Relaxed structures: Na2LiInBr2Cl4

In Na2LiInBr2Cl4, every Na atom was replaced by K, Rb or Ag. Each began in the structure of Na2LiInBr2Cl4, and the atoms and the lattice relaxed within its symmetry.

Na2LiInBr2Cl4 (P1), relaxed in vdW-DF-C09 (SIESTA):
10
Lattice="-0.3581 6.5189 -3.7852 -3.6798 6.5609 1.9593 2.9653 6.5451 1.951" pbc="T T T"
Br -1.698 8.212 -2.017
Cl 0.571 11.275 -1.843
In -0.179 3.45 0.058
Cl 1.893 8.463 0.098
Na -0.513 9.707 0.115
Br -2.774 11.553 0.15
Li -0.943 16.275 0.09
Cl -1.778 8.439 2.121
Cl 0.582 11.295 2.074
Na -0.72 13.092 3.63

K2LiInBr2Cl4 (P1), relaxed in PBEsol (our DFT code):
10
Lattice="-0.3327 7.6371 -4.0413 -3.8277 7.6543 2.0707 3.0933 7.6575 2.0229" pbc="T T T"
Br -1.778 9.863 -2.391
Cl 0.743 12.92 -2.212
In -0.174 3.965 0.048
Li -0.997 19.029 -0.028
Cl 2.219 10.169 0.066
K -0.527 11.432 0.07
Br -3.115 13.283 0.268
Cl -1.95 10.082 2.334
Cl 0.76 12.944 2.39
K -0.734 15.296 3.784

Rb2LiInBr2Cl4 (P-1), relaxed in PBEsol (our DFT code):
{"group": "P-1", "cell": {"a": 6.37, "b": 7.194, "c": 7.213, "alpha": 60.58, "beta": 85.29, "gamma": 80.62}, "sites": [["Br", "2i", 0.2334, 0.8127, 0.353], ["Cl", "2i", 0.1969, 0.3174, 0.8668], ["Cl", "2i", 0.299, 0.8439, 0.8401], ["In", "1a", 0, 0, 0], ["Li", "1d", 0.5, 0, 0], ["Rb", "2i", 0.2418, 0.3207, 0.3397]]}

Rb2LiInBr2Cl4 (P-1), relaxed in vdW-DF-C09 (SIESTA):
{"group": "P-1", "cell": {"a": 6.318, "b": 7.01, "c": 7.016, "alpha": 60.96, "beta": 85.3, "gamma": 81.77}, "sites": [["Br", "2i", 0.2295, 0.8314, 0.363], ["Cl", "2i", 0.2088, 0.3291, 0.8437], ["Cl", "2i", 0.3007, 0.8171, 0.8552], ["In", "1a", 0, 0, 0], ["Li", "1d", 0.5, 0, 0], ["Rb", "2i", 0.2513, 0.3376, 0.3375]]}

Ag2LiInBr2Cl4 (P1), relaxed in PBEsol (our DFT code):
10
Lattice="-0.2459 6.4426 -3.8219 -3.5379 6.4077 1.9333 3.0466 6.4959 1.9244" pbc="T T T"
Br -1.446 8.136 -2.031
Cl 0.77 11.159 -1.951
In -0.127 3.405 0.024
Ag -0.367 9.612 0.035
Li -0.712 16.013 -0.004
Cl 2.011 8.357 0.111
Br -2.594 11.32 0.07
Cl -1.596 8.278 2.004
Cl 0.733 11.178 2.039
Ag -0.493 12.841 3.724

Ag2LiInBr2Cl4 (P1), relaxed in vdW-DF-C09 (SIESTA):
10
Lattice="-0.2419 6.2011 -3.7464 -3.5486 6.2088 1.9708 3.0445 6.2931 1.9505" pbc="T T T"
Br -1.548 7.779 -1.976
Cl 0.651 10.863 -1.767
In -0.126 3.333 0.06
Cl 2.072 8.057 0.1
Ag -0.379 9.056 0.118
Li -0.688 15.599 0.126
Br -2.485 11.042 0.19
Cl 0.707 10.895 1.948
Cl -1.58 7.981 2.178
Ag -0.498 12.387 3.733

Ag2LiInBr2Cl4 (P1), held on the lattice of Na2LiInBr2Cl4, relaxed in r2SCAN (our DFT code):
10
Lattice="-0.345 6.7405 -3.8649 -3.6877 6.7637 1.9791 3.0263 6.7734 1.9861" pbc="T T T"
Br -1.588 8.582 -2.046
Cl 0.687 11.607 -2.001
In -0.183 3.552 0.028
Li -0.947 16.726 0.031
Ag -0.498 10.158 0.066
Br -2.812 11.853 0.116
Cl 1.919 8.788 0.175
Cl -1.798 8.751 2.039
Cl 0.667 11.638 2.163
Ag -0.656 13.485 3.847

Ag2LiInBr2Cl4 (P1), held on the lattice of Na2LiInBr2Cl4, relaxed in PBEsol (our DFT code):
10
Lattice="-0.3479 6.8147 -3.8568 -3.6775 6.8241 1.9467 2.9971 6.8248 1.9462" pbc="T T T"
Ag -0.369 6.764 -3.644
Br -1.582 8.691 -2.063
Cl 0.721 11.726 -2.065
Li -0.996 16.934 -0.07
In -0.196 3.583 -0.022
Ag -0.475 10.234 0.026
Br -2.732 11.893 0.018
Cl 1.844 8.927 0.091
Cl -1.853 8.805 1.939
Cl 0.645 11.7 2.098

Ag2LiInBr2Cl4 (P1), held on the lattice of Na2LiInBr2Cl4, relaxed in vdW-DF-C09 (SIESTA):
10
Lattice="-0.3589 6.5171 -3.7835 -3.6805 6.5611 1.9612 2.9651 6.5447 1.9533" pbc="T T T"
Br -1.666 8.221 -1.991
Cl 0.579 11.305 -1.84
In -0.19 3.47 0.047
Cl 1.877 8.432 0.132
Ag -0.546 9.657 0.087
Br -2.745 11.548 0.118
Li -0.954 16.311 0.104
Cl 0.557 11.321 2.05
Cl -1.781 8.436 2.101
Ag -0.7 13.052 3.699
